Relaxed structures: Sr2Mg2SiGe

In Sr2Mg2SiGe, every Ge atom was replaced by Ga or Sn. Each began in the structure of Sr2Mg2SiGe, and the atoms and the lattice relaxed within its symmetry.

Sr2Mg2SiGa (P21/m), relaxed in PBEsol:
{"group": "P2_1/m", "cell": {"a": 8.922, "b": 4.459, "c": 8.98, "beta": 118.86}, "sites": [["Ga", "2e", 0.2381, 0.75, 0.5123], ["Mg", "2e", 0.1252, 0.25, 0.6286], ["Mg", "2e", 0.3747, 0.75, 0.8752], ["Si", "2e", 0.2665, 0.25, 0.9843], ["Sr", "2e", 0.0401, 0.25, 0.1995], ["Sr", "2e", 0.4471, 0.75, 0.2876]]}

Sr2Mg2SiSn (P21/m), relaxed in PBEsol:
{"group": "P2_1/m", "cell": {"a": 8.997, "b": 4.593, "c": 9.004, "beta": 118.35}, "sites": [["Mg", "2e", 0.1289, 0.25, 0.6326], ["Mg", "2e", 0.3791, 0.75, 0.8808], ["Si", "2e", 0.2675, 0.25, 0.983], ["Sn", "2e", 0.2408, 0.75, 0.5089], ["Sr", "2e", 0.0353, 0.25, 0.1962], ["Sr", "2e", 0.4479, 0.75, 0.2837]]}

Sr2Mg2SiSn (P21/m), held on the lattice of Sr2Mg2SiGe, relaxed in r2SCAN:
{"group": "P2_1/m", "cell": {"a": 8.812, "b": 4.545, "c": 8.812, "beta": 117.92}, "sites": [["Mg", "2e", 0.119, 0.25, 0.6216], ["Mg", "2e", 0.3673, 0.75, 0.8714], ["Si", "2e", 0.0167, 0.75, 0.7321], ["Sn", "2e", 0.4902, 0.25, 0.76], ["Sr", "2e", 0.1957, 0.25, 0.0383], ["Sr", "2e", 0.2853, 0.75, 0.4488]]}

Sr2Mg2SiSn (P21/m), held on the lattice of Sr2Mg2SiGe, relaxed in PBEsol:
{"group": "P2_1/m", "cell": {"a": 8.754, "b": 4.502, "c": 8.755, "beta": 118.12}, "sites": [["Mg", "2e", 0.1193, 0.25, 0.622], ["Mg", "2e", 0.3675, 0.75, 0.872], ["Si", "2e", 0.0152, 0.75, 0.7337], ["Sn", "2e", 0.492, 0.25, 0.7581], ["Sr", "2e", 0.1942, 0.25, 0.0377], ["Sr", "2e", 0.2841, 0.75, 0.448]]}
